Relaxed structures: ZrTiSi2

In ZrTiSi2, every Ti atom was replaced by Nb, Mo or Ta. Each began in the structure of ZrTiSi2, and the atoms and the lattice relaxed within its symmetry.

ZrTiSi2 (P21/m), relaxed in MS-PBEl (VASP):
{"group": "P2_1/m", "cell": {"a": 5.176, "b": 3.714, "c": 6.814, "beta": 91.04}, "sites": [["Si", "2e", 0.1483, 0.25, 0.4643], ["Si", "2e", 0.3639, 0.25, 0.9495], ["Ti", "2e", 0.3758, 0.75, 0.6748], ["Zr", "2e", 0.1288, 0.75, 0.1779]]}

ZrTiSi2 (P21/m), relaxed in r2SCAN+SOC (our DFT code):
{"group": "P2_1/m", "cell": {"a": 5.168, "b": 3.713, "c": 6.793, "beta": 91.22}, "sites": [["Si", "2e", 0.1485, 0.25, 0.4648], ["Si", "2e", 0.3644, 0.25, 0.9505], ["Ti", "2e", 0.3743, 0.75, 0.676], ["Zr", "2e", 0.1292, 0.75, 0.1783]]}

ZrTiSi2 (P21/m), relaxed in HSE06 (our DFT code):
{"group": "P2_1/m", "cell": {"a": 5.158, "b": 3.697, "c": 6.758, "beta": 91.07}, "sites": [["Si", "2e", 0.1496, 0.25, 0.4647], ["Si", "2e", 0.3633, 0.25, 0.949], ["Ti", "2e", 0.3758, 0.75, 0.6742], ["Zr", "2e", 0.1289, 0.75, 0.1776]]}

ZrTiSi2 (P21/m), relaxed in HISS (our DFT code):
{"group": "P2_1/m", "cell": {"a": 5.145, "b": 3.681, "c": 6.736, "beta": 91.03}, "sites": [["Si", "2e", 0.1488, 0.25, 0.465], ["Si", "2e", 0.3641, 0.25, 0.9484], ["Ti", "2e", 0.3767, 0.75, 0.6734], ["Zr", "2e", 0.1285, 0.75, 0.1774]]}

ZrNbSi2 (P21/m), relaxed in r2SCAN (our DFT code):
{"group": "P2_1/m", "cell": {"a": 5.179, "b": 3.763, "c": 6.753, "beta": 91.41}, "sites": [["Nb", "2e", 0.3715, 0.75, 0.6772], ["Si", "2e", 0.1429, 0.25, 0.4607], ["Si", "2e", 0.3654, 0.25, 0.9533], ["Zr", "2e", 0.1278, 0.75, 0.1766]]}

ZrNbSi2 (P21/m), relaxed in MS-PBEl (VASP):
{"group": "P2_1/m", "cell": {"a": 5.181, "b": 3.764, "c": 6.749, "beta": 91.4}, "sites": [["Nb", "2e", 0.3722, 0.75, 0.6764], ["Si", "2e", 0.1436, 0.25, 0.4605], ["Si", "2e", 0.3647, 0.25, 0.9525], ["Zr", "2e", 0.1282, 0.75, 0.1764]]}

ZrNbSi2 (P21/m), relaxed in r2SCAN+SOC (our DFT code):
{"group": "P2_1/m", "cell": {"a": 5.178, "b": 3.763, "c": 6.754, "beta": 91.41}, "sites": [["Nb", "2e", 0.3716, 0.75, 0.6772], ["Si", "2e", 0.143, 0.25, 0.4607], ["Si", "2e", 0.3654, 0.25, 0.9533], ["Zr", "2e", 0.1278, 0.75, 0.1766]]}

ZrNbSi2 (P21/m), relaxed in HSE06 (our DFT code):
{"group": "P2_1/m", "cell": {"a": 5.157, "b": 3.756, "c": 6.726, "beta": 91.45}, "sites": [["Nb", "2e", 0.3704, 0.75, 0.6774], ["Si", "2e", 0.1447, 0.25, 0.4606], ["Si", "2e", 0.3644, 0.25, 0.9532], ["Zr", "2e", 0.1278, 0.75, 0.1761]]}

ZrNbSi2 (P21/m), relaxed in HISS (our DFT code):
{"group": "P2_1/m", "cell": {"a": 5.139, "b": 3.746, "c": 6.708, "beta": 91.46}, "sites": [["Nb", "2e", 0.3711, 0.75, 0.677], ["Si", "2e", 0.1434, 0.25, 0.4609], ["Si", "2e", 0.365, 0.25, 0.9533], ["Zr", "2e", 0.1277, 0.75, 0.1761]]}

ZrMoSi2 (P21/m), relaxed in PBEsol (our DFT code):
{"group": "P2_1/m", "cell": {"a": 5.031, "b": 4.032, "c": 6.152, "beta": 93.52}, "sites": [["Mo", "2e", 0.3548, 0.75, 0.6809], ["Si", "2e", 0.1698, 0.25, 0.4757], ["Si", "2e", 0.3617, 0.25, 0.9381], ["Zr", "2e", 0.1454, 0.75, 0.1768]]}

ZrMoSi2 (P21/m), relaxed in MS-PBEl (VASP):
{"group": "P2_1/m", "cell": {"a": 5.06, "b": 4.074, "c": 6.169, "beta": 93.67}, "sites": [["Mo", "2e", 0.3537, 0.75, 0.6808], ["Si", "2e", 0.1717, 0.25, 0.4773], ["Si", "2e", 0.3607, 0.25, 0.9366], ["Zr", "2e", 0.1471, 0.75, 0.1771]]}

ZrMoSi2 (P21/m), relaxed in r2SCAN+SOC (our DFT code):
{"group": "P2_1/m", "cell": {"a": 5.053, "b": 4.043, "c": 6.209, "beta": 93.72}, "sites": [["Mo", "2e", 0.3544, 0.75, 0.6815], ["Si", "2e", 0.1684, 0.25, 0.4769], ["Si", "2e", 0.3632, 0.25, 0.9384], ["Zr", "2e", 0.1449, 0.75, 0.1769]]}

ZrMoSi2 (P21/m), relaxed in HSE06 (our DFT code):
{"group": "P2_1/m", "cell": {"a": 5.037, "b": 4.051, "c": 6.148, "beta": 93.73}, "sites": [["Mo", "2e", 0.3537, 0.75, 0.681], ["Si", "2e", 0.1712, 0.25, 0.4781], ["Si", "2e", 0.3616, 0.25, 0.9368], ["Zr", "2e", 0.1465, 0.75, 0.1763]]}

ZrMoSi2 (P21/m), relaxed in HISS (our DFT code):
{"group": "P2_1/m", "cell": {"a": 5.02, "b": 4.038, "c": 6.129, "beta": 93.83}, "sites": [["Mo", "2e", 0.3534, 0.75, 0.6809], ["Si", "2e", 0.1702, 0.25, 0.4787], ["Si", "2e", 0.3619, 0.25, 0.9372], ["Zr", "2e", 0.1468, 0.75, 0.1762]]}

ZrTaSi2 (P21/m), relaxed in r2SCAN (our DFT code):
{"group": "P2_1/m", "cell": {"a": 5.15, "b": 3.778, "c": 6.693, "beta": 91.47}, "sites": [["Si", "2e", 0.1414, 0.25, 0.4604], ["Si", "2e", 0.3653, 0.25, 0.9529], ["Ta", "2e", 0.3738, 0.75, 0.6739], ["Zr", "2e", 0.1291, 0.75, 0.1774]]}

ZrTaSi2 (P21/m), relaxed in MS-PBEl (VASP):
{"group": "P2_1/m", "cell": {"a": 5.153, "b": 3.779, "c": 6.689, "beta": 91.53}, "sites": [["Si", "2e", 0.143, 0.25, 0.4603], ["Si", "2e", 0.3643, 0.25, 0.9519], ["Ta", "2e", 0.3737, 0.75, 0.6736], ["Zr", "2e", 0.1297, 0.75, 0.1773]]}

ZrTaSi2 (P21/m), relaxed in r2SCAN+SOC (our DFT code):
{"group": "P2_1/m", "cell": {"a": 5.148, "b": 3.777, "c": 6.695, "beta": 91.49}, "sites": [["Si", "2e", 0.1415, 0.25, 0.4604], ["Si", "2e", 0.3653, 0.25, 0.9528], ["Ta", "2e", 0.3739, 0.75, 0.6739], ["Zr", "2e", 0.1291, 0.75, 0.1776]]}

ZrTaSi2 (P21/m), relaxed in HSE06 (our DFT code):
{"group": "P2_1/m", "cell": {"a": 5.133, "b": 3.773, "c": 6.688, "beta": 91.44}, "sites": [["Si", "2e", 0.1421, 0.25, 0.46], ["Si", "2e", 0.3641, 0.25, 0.9529], ["Ta", "2e", 0.3732, 0.75, 0.6742], ["Zr", "2e", 0.1287, 0.75, 0.1769]]}

ZrTaSi2 (P21/m), relaxed in HISS (our DFT code):
{"group": "P2_1/m", "cell": {"a": 5.115, "b": 3.763, "c": 6.667, "beta": 91.45}, "sites": [["Si", "2e", 0.1411, 0.25, 0.4603], ["Si", "2e", 0.3647, 0.25, 0.9531], ["Ta", "2e", 0.3735, 0.75, 0.674], ["Zr", "2e", 0.1285, 0.75, 0.1769]]}

ZrTaSi2 (P21/m), relaxed in LDA (SIESTA):
{"group": "P2_1/m", "cell": {"a": 5.106, "b": 3.724, "c": 6.624, "beta": 91.38}, "sites": [["Si", "2e", 0.1439, 0.25, 0.4593], ["Si", "2e", 0.363, 0.25, 0.9516], ["Ta", "2e", 0.3739, 0.75, 0.6735], ["Zr", "2e", 0.1292, 0.75, 0.1768]]}

ZrMoSi2 (P21/m), held on the lattice of ZrTiSi2, relaxed in r2SCAN (our DFT code):
{"group": "P2_1/m", "cell": {"a": 5.168, "b": 3.713, "c": 6.793, "beta": 91.22}, "sites": [["Mo", "2e", 0.3657, 0.75, 0.6867], ["Si", "2e", 0.161, 0.25, 0.4647], ["Si", "2e", 0.3653, 0.25, 0.9479], ["Zr", "2e", 0.1268, 0.75, 0.175]]}

ZrMoSi2 (P21/m), held on the lattice of ZrTiSi2, relaxed in PBEsol (our DFT code):
{"group": "P2_1/m", "cell": {"a": 5.138, "b": 3.696, "c": 6.734, "beta": 91.25}, "sites": [["Mo", "2e", 0.3665, 0.75, 0.6851], ["Si", "2e", 0.1621, 0.25, 0.4647], ["Si", "2e", 0.3635, 0.25, 0.9472], ["Zr", "2e", 0.128, 0.75, 0.1755]]}

ZrMoSi2 (P21/m), held on the lattice of ZrTiSi2, relaxed in MS-PBEl (VASP):
{"group": "P2_1/m", "cell": {"a": 5.177, "b": 3.714, "c": 6.815, "beta": 91.03}, "sites": [["Mo", "2e", 0.3663, 0.75, 0.6847], ["Si", "2e", 0.1628, 0.25, 0.4651], ["Si", "2e", 0.3645, 0.25, 0.9465], ["Zr", "2e", 0.1271, 0.75, 0.1754]]}

ZrMoSi2 (P21/m), held on the lattice of ZrTiSi2, relaxed in r2SCAN+SOC (our DFT code):
{"group": "P2_1/m", "cell": {"a": 5.168, "b": 3.713, "c": 6.793, "beta": 91.22}, "sites": [["Mo", "2e", 0.3657, 0.75, 0.6866], ["Si", "2e", 0.1609, 0.25, 0.4647], ["Si", "2e", 0.3653, 0.25, 0.9479], ["Zr", "2e", 0.1269, 0.75, 0.1751]]}

ZrMoSi2 (P21/m), held on the lattice of ZrTiSi2, relaxed in HSE06 (our DFT code):
{"group": "P2_1/m", "cell": {"a": 5.157, "b": 3.698, "c": 6.756, "beta": 91.07}, "sites": [["Mo", "2e", 0.3658, 0.75, 0.6868], ["Si", "2e", 0.1631, 0.25, 0.4643], ["Si", "2e", 0.3638, 0.25, 0.947], ["Zr", "2e", 0.1269, 0.75, 0.1745]]}

ZrMoSi2 (P21/m), held on the lattice of ZrTiSi2, relaxed in HISS (our DFT code):
{"group": "P2_1/m", "cell": {"a": 5.145, "b": 3.681, "c": 6.736, "beta": 91.03}, "sites": [["Mo", "2e", 0.3658, 0.75, 0.6872], ["Si", "2e", 0.1619, 0.25, 0.4643], ["Si", "2e", 0.3646, 0.25, 0.9476], ["Zr", "2e", 0.1263, 0.75, 0.1744]]}
